Crystal record: InAlSe2 (Pmn21)

This crystal was built from InGaSe2 (Pmn21; itself made from InS by substitution) by replacing Ga by Al.

PBEsol: plane-wave DFT (GPAW), gave the structure
G0W0@PBE: many-body GW (VASP), at the PBEsol geometry
r2SCAN: meta-GGA DFT (VASP), at the PBEsol geometry
HSE03: hybrid DFT (VASP), at the PBEsol geometry

Computing times, on virtual CPUs of a shared Intel Xeon server
Method | k-points | One run
PBEsol (GPAW) | 6×6×2 | 1.7 min on 2 CPUs
r2SCAN (VASP) | 6×6×2 | not given
HSE03 (VASP) | 4×3×1 | not given
G0W0@PBE (VASP) | 3×3×1 | not given
One run is the wall time to compute the 8-atom cell from scratch, at fixed geometry with those k-points, plus any analysis of its bands, orbitals and charges, which differs between methods.

The G0W0@PBE k-mesh misses a band edge, which was reached by a step of 0.44 eV along the PBEsol bands.

Orthorhombic, Pmn21 (No. 31), with a = 3.950 Å, b = 4.500 Å, c = 10.696 Å
Al 2a (0, 0.890, 0.1246)
Se 2a (0, 0.734, 0.3409), 2a (0, 0.779, 0.6436)
In 2a (0, 0.659, 0.8909)

At 0 K, PBEsol finds no imaginary vibration at the zone centre.

Property | Method and value
Band gap (eV) | PBEsol gives 0.91, G0W0@PBE gives 1.62, r2SCAN gives 1.38, HSE03 gives 1.48
Formation energy (eV/atom) | PBEsol gives −0.542
Volume per atom (Å³) | PBEsol gives 23.76
Bulk modulus (GPa) | PBEsol gives 33
Harmonic-mean electron mass (m_e) | PBEsol gives 0.211, r2SCAN gives 0.234
Harmonic-mean hole mass (m_e) | PBEsol gives 0.31, r2SCAN gives 0.35
Shear modulus (GPa) | PBEsol gives 22
Debye temperature from elasticity (K) | PBEsol gives 233

In PBEsol the gap is indirect; the valence edge is mainly Se p. The machine-learned potential SevenNet-l3i5 has no result, as it relaxes the crystal to another structure.